Crystal record: RuIrAu2 (I-4m2)

RuIrAu2 was built from RhPt (I41/amd) by replacing Pt by Au, then replacing 50% of the Rh by Ru in an ordered pattern, then replacing Rh by Ir.

Our DFT code relaxed the cell in r2SCAN, with our DFT code's soft PAW datasets, plane waves to 500 eV, Gaussian smearing of 0.1 eV. A copy was also relaxed with the hybrid HSE06 (our DFT code) and PBEsol (our DFT code).

Computing times, on virtual CPUs of a shared AMD EPYC server
Method | k-points | One run
r2SCAN (our DFT code) | 10×10×10 | 53 s on 1 CPU
r2SCAN (VASP) | 10×10×10 | not given
PBEsol (our DFT code) | 10×10×10 | 52 s on 1 CPU
r2SCAN+SOC (VASP) | 10×10×10 | not given
r2SCAN (our DFT code, second run) | 10×10×10 | 26 s on 1 CPU
OFR2 (VASP) | 10×10×10 | not given
HSE06 (our DFT code) | 8×8×8 | 51 s on 4 CPUs
HSE12s (our DFT code) | 8×8×8 | 57 s on 4 CPUs
RPA@r2SCAN (VASP) | n/a | not given
PBEsol+DMFT (w2dynamics) | 14×14×14 | not given
One run is the wall time to compute the 4-atom cell from scratch, at fixed geometry with those k-points, plus any analysis of its bands, orbitals and charges, which differs between methods. The RPA's time for a cell covers about twenty starts of its program, on the primitive cell and several k-meshes, which count as one run. DMFT's k-points and times are for primitive cells, which can have fewer atoms, and one run covers its bands and all the iterations of its loop.

HSE06 tends to make a metal's bands too wide and its moments too large, so a GGA is often nearer to measurement. The density of states is a broadened average over interpolated bands, and can be 20% or more from the value at the Fermi level itself.

data_RuIrAu2
_symmetry_space_group_name_H-M 'I-4m2'
_symmetry_Int_Tables_number 119
_cell_length_a 3.957
_cell_length_b 3.957
_cell_length_c 7.915
_cell_angle_alpha 90
_cell_angle_beta 90
_cell_angle_gamma 90
loop_
_atom_site_label
_atom_site_fract_x
_atom_site_fract_y
_atom_site_fract_z
Ru1 0.5 0 0.25
Ir1 0 0 0.5
Au1 0 0 0
Au2 0 0.5 0.25

At 0 K, r2SCAN finds no imaginary vibration at the zone centre, though the machine-learned potential SevenNet-0 finds it unstable, with imaginary vibration at the zone centre (down to 81i cm⁻¹). In r2SCAN it is unstable against its elements. The RPA's numerical error is about 5 meV per atom in a crystal with a clear gap and 15 in one without, or at times three times that, so it doesn't resolve smaller differences. In RPA@r2SCAN (VASP), at the r2SCAN geometry, this crystal's formation energy from the elements is 0.409 eV/atom.

Formation energy (eV/atom): r2SCAN gives 0.439, HSE06 gives 0.500, PBEsol gives 0.413
Volume per atom (Å³): r2SCAN gives 15.49, HSE06 gives 15.33, PBEsol gives 15.20
Bulk modulus (GPa): HSE06 gives 249, PBEsol gives 260
Density of states at E_F (states/eV per atom): r2SCAN gives 1.15, HSE06 gives 0.78, PBEsol gives 1.22
Shear modulus (GPa): HSE06 gives 64, PBEsol gives 75

It has no band gap in r2SCAN, and the states at the Fermi level are mainly Ru d and Ir d. It has none in HSE06 or HSE12s either. Dynamical mean-field theory (PBEsol+DMFT in w2dynamics; U = 4.7 eV and J = 0.62 eV on Ru d) describes the paramagnet at 600 K. Such results depend on U and J. The paramagnet is a Fermi liquid. It has a mass enhancement of 1.2 and no large unscreened d moment.